Ag6In8BiSb (Cm)

This crystal was built from Ag3In4Sb (Pm; itself made from In by substitution) by replacing 50% of the Sb by Bi in an ordered pattern.

The DFT code relaxed the cell in PBEsol, with the DFT code's soft PAW datasets, plane waves to 420 eV, Gaussian smearing of 0.1 eV. A copy was also relaxed with the machine-learned potential PET-MAD-S 1.6.

Computing times, on virtual CPUs of a shared Intel Xeon (Granite Rapids) server
Method | k-points | One run
PBEsol | 5×5×5 | 5 min on 2 CPUs
r2SCAN+rVV10 | 5×5×5 | 84 s on 4 CPUs
PET-MAD-S 1.6 | n/a | under 1 s on 1 CPU
One run is the wall time to compute the 16-atom cell from scratch, at fixed geometry with those k-points, plus any analysis of its bands, orbitals and charges, which differs between methods.

The density of states is a broadened average over interpolated bands, and can be 20% or more from the value at the Fermi level itself.

Property | Method and value
Formation energy (eV/atom) | PBEsol gives 0.018, PET-MAD-S 1.6 gives 0.015
Volume per atom (Å³) | PBEsol gives 22.92, PET-MAD-S 1.6 gives 23.71
Bulk modulus (GPa) | PET-MAD-S 1.6 gives 49
Density of states within 0.4 eV of E_F (states/eV per atom) | PBEsol gives 0.36

It has no band gap in PBEsol.

At 0 K, PET-MAD-S 1.6 finds no imaginary vibration at the zone centre.

data_Ag6In8BiSb
_symmetry_space_group_name_H-M 'Cm'
_symmetry_Int_Tables_number 8
_cell_length_a 11.434
_cell_length_b 8.941
_cell_length_c 7.178
_cell_angle_alpha 90
_cell_angle_beta 91.97
_cell_angle_gamma 90
loop_
_atom_site_label
_atom_site_fract_x
_atom_site_fract_y
_atom_site_fract_z
Ag1 0.2673 0 0.3011
Ag2 0.7611 0 0.3108
Ag3 0.1219 0.2456 0.1768
Ag4 0.0113 0.2355 0.7947
In1 0.3709 0.259 0.1109
In2 0.3809 0 0.7068
In3 0.8518 0 0.7639
In4 0.2121 0.2504 0.5696
In5 0.1606 0 0.9243
In6 0.6225 0 0.924
Bi1 0.0104 0 0.4127
Sb1 0.513 0 0.3523